Relaxed structures: Ge2SbGaTe5

One point defect at a time was put into Ge2SbGaTe5: Ge-on-Sb antisite; Te vacancy (next to 6 Ge). The perfect cell has 36 atoms. Its lattice was held, and the atoms relaxed.

A neutral Ge-on-Sb antisite in Ge2SbGaTe5 (P3m1), 36-atom cell, relaxed in rev-vdW-DF2 (Quantum ESPRESSO):
{"group": "P3m1", "cell": {"a": 8.388, "c": 16.709}, "sites": [["Ga", "1b", "1/3", "2/3", 0.3193], ["Ga", "3d", 0.3359, 0.168, 0.323], ["Ge", "1a", 0, 0, 0.8927], ["Ge", "1b", "1/3", "2/3", 0.6719], ["Ge", "1c", "2/3", "1/3", 0.1064], ["Ge", "3d", 0.0022, 0.5011, 0.9004], ["Ge", "3d", 0.1655, 0.331, 0.1101], ["Sb", "3d", 0.3342, 0.1671, 0.6742], ["Te", "1a", 0, 0, 0.2114], ["Te", "1a", 0, 0, 0.5693], ["Te", "1b", "1/3", "2/3", 0.0076], ["Te", "1c", "2/3", "1/3", 0.4064], ["Te", "1c", "2/3", "1/3", 0.8012], ["Te", "3d", 0.0002, 0.5001, 0.2109], ["Te", "3d", 0.0106, 0.5053, 0.5737], ["Te", "3d", 0.1672, 0.3343, 0.4048], ["Te", "3d", 0.169, 0.338, 0.8004], ["Te", "3d", 0.333, 0.1665, 0.0072]]}

A neutral Te vacancy (next to 6 Ge) in Ge2SbGaTe5 (P3m1), 36-atom cell, relaxed in rev-vdW-DF2 (Quantum ESPRESSO):
{"group": "P3m1", "cell": {"a": 8.388, "c": 16.709}, "sites": [["Ga", "1a", 0, 0, 0.3264], ["Ga", "3d", 0.0116, 0.5058, 0.3282], ["Ge", "1b", "1/3", "2/3", 0.1142], ["Ge", "1c", "2/3", "1/3", 0.9052], ["Ge", "3d", 0.1691, 0.3382, 0.9005], ["Ge", "3d", 0.3349, 0.1674, 0.1102], ["Sb", "1a", 0, 0, 0.6801], ["Sb", "3d", 0.5026, 0.0052, 0.6714], ["Te", "1b", "1/3", "2/3", 0.4154], ["Te", "1b", "1/3", "2/3", 0.8094], ["Te", "1c", "2/3", "1/3", 0.1975], ["Te", "1c", "2/3", "1/3", 0.5653], ["Te", "3d", 0.0016, 0.5008, 0.0022], ["Te", "3d", 0.1645, 0.329, 0.5688], ["Te", "3d", 0.1667, 0.3335, 0.2085], ["Te", "3d", 0.3352, 0.1676, 0.4066], ["Te", "3d", 0.3356, 0.1678, 0.7976]]}
